Relaxed structures: V2AlC

A uniaxial stress strained V2AlC along [0001]. Positive strain is tensile. Indices refer to the conventional cell of the ordered crystal (P63/mmc). The atoms and the rest of the lattice relaxed, so that the only stress is the imposed one.

V2AlC (P63/mmc), +1% uniaxial strain along [0001], relaxed in r2SCAN (our DFT code):
{"group": "P6_3/mmc", "cell": {"a": 2.879, "c": 13.247}, "sites": [["Al", "2c", "1/3", "2/3", 0.25], ["C", "2a", 0, 0, 0], ["V", "4f", "1/3", "2/3", 0.5853]]}

V2AlC (P63/mmc), +1% uniaxial strain along [0001], relaxed in PBEsol (our DFT code):
{"group": "P6_3/mmc", "cell": {"a": 2.872, "c": 13.155}, "sites": [["Al", "2c", "1/3", "2/3", 0.25], ["C", "2a", 0, 0, 0], ["V", "4f", "1/3", "2/3", 0.5848]]}

V2AlC (P63/mmc), +1% uniaxial strain along [0001], relaxed in LDA (VASP):
{"group": "P6_3/mmc", "cell": {"a": 2.859, "c": 13.049}, "sites": [["Al", "2c", "1/3", "2/3", 0.25], ["C", "2a", 0, 0, 0], ["V", "4f", "1/3", "2/3", 0.5852]]}

V2AlC (P63/mmc), +2% uniaxial strain along [0001], relaxed in r2SCAN (our DFT code):
{"group": "P6_3/mmc", "cell": {"a": 2.873, "c": 13.378}, "sites": [["Al", "2c", "1/3", "2/3", 0.25], ["C", "2a", 0, 0, 0], ["V", "4f", "1/3", "2/3", 0.5851]]}

V2AlC (P63/mmc), +2% uniaxial strain along [0001], relaxed in PBEsol (our DFT code):
{"group": "P6_3/mmc", "cell": {"a": 2.866, "c": 13.285}, "sites": [["Al", "2c", "1/3", "2/3", 0.25], ["C", "2a", 0, 0, 0], ["V", "4f", "1/3", "2/3", 0.5845]]}

V2AlC (P63/mmc), +2% uniaxial strain along [0001], relaxed in LDA (VASP):
{"group": "P6_3/mmc", "cell": {"a": 2.853, "c": 13.178}, "sites": [["Al", "2c", "1/3", "2/3", 0.25], ["C", "2a", 0, 0, 0], ["V", "4f", "1/3", "2/3", 0.585]]}

V2AlC (P63/mmc), +3% uniaxial strain along [0001], relaxed in r2SCAN (our DFT code):
{"group": "P6_3/mmc", "cell": {"a": 2.867, "c": 13.509}, "sites": [["Al", "2c", "1/3", "2/3", 0.25], ["C", "2a", 0, 0, 0], ["V", "4f", "1/3", "2/3", 0.5848]]}

V2AlC (P63/mmc), +3% uniaxial strain along [0001], relaxed in PBEsol (our DFT code):
{"group": "P6_3/mmc", "cell": {"a": 2.86, "c": 13.415}, "sites": [["Al", "2c", "1/3", "2/3", 0.25], ["C", "2a", 0, 0, 0], ["V", "4f", "1/3", "2/3", 0.5843]]}

V2AlC (P63/mmc), +3% uniaxial strain along [0001], relaxed in LDA (VASP):
{"group": "P6_3/mmc", "cell": {"a": 2.846, "c": 13.307}, "sites": [["Al", "2c", "1/3", "2/3", 0.25], ["C", "2a", 0, 0, 0], ["V", "4f", "1/3", "2/3", 0.5847]]}

V2AlC (P63/mmc), +3% uniaxial strain along [0001], other dimensions held, relaxed in r2SCAN (our DFT code):
{"group": "P6_3/mmc", "cell": {"a": 2.886, "c": 13.509}, "sites": [["Al", "2c", "1/3", "2/3", 0.25], ["C", "2a", 0, 0, 0], ["V", "4f", "1/3", "2/3", 0.5844]]}

V2AlC (P63/mmc), +3% uniaxial strain along [0001], other dimensions held, relaxed in PBEsol (our DFT code):
{"group": "P6_3/mmc", "cell": {"a": 2.879, "c": 13.415}, "sites": [["Al", "2c", "1/3", "2/3", 0.25], ["C", "2a", 0, 0, 0], ["V", "4f", "1/3", "2/3", 0.5838]]}

V2AlC (P63/mmc), +3% uniaxial strain along [0001], other dimensions held, relaxed in LDA (VASP):
{"group": "P6_3/mmc", "cell": {"a": 2.866, "c": 13.307}, "sites": [["Al", "2c", "1/3", "2/3", 0.25], ["C", "2a", 0, 0, 0], ["V", "4f", "1/3", "2/3", 0.5842]]}
